Relaxed structures: MoP2

Biaxial strain was applied to MoP2 in the (001) plane. Positive strain is tensile. The atoms and the rest of the lattice relaxed, so that the only stress is the imposed one.

MoP2 (C2/m), -1.5% biaxial strain in the (001) plane, relaxed in PBE (GPAW):
{"group": "C2/m", "cell": {"a": 8.39, "b": 3.119, "c": 7.548, "beta": 118.7}, "sites": [["Mo", "4i", 0.1575, 0, 0.7062], ["P", "4i", 0.1035, 0.5, 0.4031], ["P", "4i", 0.1402, 0, 0.0254]]}

MoP2 (C2/m), +1.5% biaxial strain in the (001) plane, relaxed in PBE (GPAW):
{"group": "C2/m", "cell": {"a": 8.646, "b": 3.214, "c": 7.478, "beta": 119.65}, "sites": [["Mo", "4i", 0.1581, 0, 0.706], ["P", "4i", 0.1008, 0.5, 0.4019], ["P", "4i", 0.1388, 0, 0.0256]]}

MoP2 (C2/m), +3% biaxial strain in the (001) plane, relaxed in PBE (GPAW):
{"group": "C2/m", "cell": {"a": 8.773, "b": 3.262, "c": 7.436, "beta": 120.06}, "sites": [["Mo", "4i", 0.1585, 0, 0.7057], ["P", "4i", 0.0998, 0.5, 0.402], ["P", "4i", 0.1382, 0, 0.026]]}

MoP2 (C2/m), +3% biaxial strain in the (001) plane, other dimensions held, relaxed in PBE (GPAW):
{"group": "C2/m", "cell": {"a": 8.773, "b": 3.262, "c": 7.569, "beta": 119.93}, "sites": [["Mo", "4i", 0.1579, 0, 0.7062], ["P", "4i", 0.0998, 0.5, 0.4031], ["P", "4i", 0.1391, 0, 0.0257]]}
